Relaxed structures: Nb2CrMn

One point defect at a time was put into Nb2CrMn: Mn vacancy; Cr-on-Nb antisite. The perfect cell has 32 atoms. Its lattice was held, and the atoms relaxed.

A neutral Mn vacancy in Nb2CrMn (P4/mmm), 32-atom cell, relaxed in r2SCAN:
{"group": "I4/mmm", "cell": {"a": 8.681, "c": 12.265}, "sites": [["Cr", "8f", 0.25, 0.25, 0.25], ["Cr", "8h", 0.2484, 0.2484, 0.5], ["Mn", "2b", 0, 0, 0.5], ["Mn", "4c", 0, 0.5, 0], ["Mn", "4d", 0, 0.5, 0.25], ["Mn", "4e", 0, 0, 0.2517], ["Nb", "16n", 0, 0.2454, 0.1231], ["Nb", "16n", 0, 0.2517, 0.3744]]}

A neutral Mn vacancy in Nb2CrMn (P4/mmm), 32-atom cell, relaxed in PBEsol:
{"group": "I4/mmm", "cell": {"a": 8.614, "c": 12.175}, "sites": [["Cr", "8f", 0.25, 0.25, 0.25], ["Cr", "8h", 0.2482, 0.2482, 0.5], ["Mn", "2b", 0, 0, 0.5], ["Mn", "4c", 0, 0.5, 0], ["Mn", "4d", 0, 0.5, 0.25], ["Mn", "4e", 0, 0, 0.2518], ["Nb", "16n", 0, 0.2452, 0.123], ["Nb", "16n", 0, 0.2517, 0.3743]]}

A neutral Mn vacancy in Nb2CrMn (P4/mmm), 32-atom cell, relaxed in r2SCAN+rVV10:
{"group": "I4/mmm", "cell": {"a": 8.659, "c": 12.235}, "sites": [["Cr", "8f", 0.25, 0.25, 0.25], ["Cr", "8h", 0.2484, 0.2484, 0.5], ["Mn", "2b", 0, 0, 0.5], ["Mn", "4c", 0, 0.5, 0], ["Mn", "4d", 0, 0.5, 0.25], ["Mn", "4e", 0, 0, 0.2518], ["Nb", "16n", 0, 0.2453, 0.1231], ["Nb", "16n", 0, 0.2517, 0.3743]]}

A neutral Cr-on-Nb antisite in Nb2CrMn (P4/mmm), 32-atom cell, relaxed in r2SCAN:
{"group": "Immm", "cell": {"a": 8.681, "b": 8.681, "c": 12.265}, "sites": [["Cr", "2d", 0, 0.5, 0], ["Cr", "8m", 0.2436, 0.5, 0.1221], ["Cr", "8m", 0.2491, 0, 0.1255], ["Mn", "8l", 0, 0.2489, 0.3745], ["Mn", "8l", 0, 0.2545, 0.1224], ["Nb", "2a", 0, 0, 0], ["Nb", "2b", 0, 0.5, 0.5], ["Nb", "2c", 0, 0, 0.5], ["Nb", "4i", 0, 0, 0.2502], ["Nb", "4j", 0, 0.5, 0.2471], ["Nb", "8k", 0.25, 0.25, 0.25], ["Nb", "8n", 0.2471, 0.2528, 0]]}

A neutral Cr-on-Nb antisite in Nb2CrMn (P4/mmm), 32-atom cell, relaxed in PBEsol:
{"group": "Immm", "cell": {"a": 8.614, "b": 8.614, "c": 12.175}, "sites": [["Cr", "2c", 0, 0, 0.5], ["Cr", "8m", 0.2441, 0, 0.3777], ["Cr", "8m", 0.2492, 0.5, 0.3746], ["Mn", "8l", 0, 0.2457, 0.3774], ["Mn", "8l", 0, 0.2509, 0.1255], ["Nb", "2a", 0, 0, 0], ["Nb", "2b", 0, 0.5, 0.5], ["Nb", "2d", 0, 0.5, 0], ["Nb", "4i", 0, 0, 0.253], ["Nb", "4j", 0, 0.5, 0.2497], ["Nb", "8k", 0.25, 0.25, 0.25], ["Nb", "8n", 0.247, 0.2471, 0.5]]}

A neutral Cr-on-Nb antisite in Nb2CrMn (P4/mmm), 32-atom cell, relaxed in r2SCAN+rVV10:
{"group": "Immm", "cell": {"a": 8.659, "b": 8.659, "c": 12.235}, "sites": [["Cr", "2c", 0, 0, 0.5], ["Cr", "8m", 0.2437, 0, 0.3779], ["Cr", "8m", 0.2491, 0.5, 0.3745], ["Mn", "8l", 0, 0.2455, 0.3776], ["Mn", "8l", 0, 0.251, 0.1255], ["Nb", "2a", 0, 0, 0], ["Nb", "2b", 0, 0.5, 0.5], ["Nb", "2d", 0, 0.5, 0], ["Nb", "4i", 0, 0, 0.2529], ["Nb", "4j", 0, 0.5, 0.2498], ["Nb", "8k", 0.25, 0.25, 0.25], ["Nb", "8n", 0.2471, 0.2472, 0.5]]}
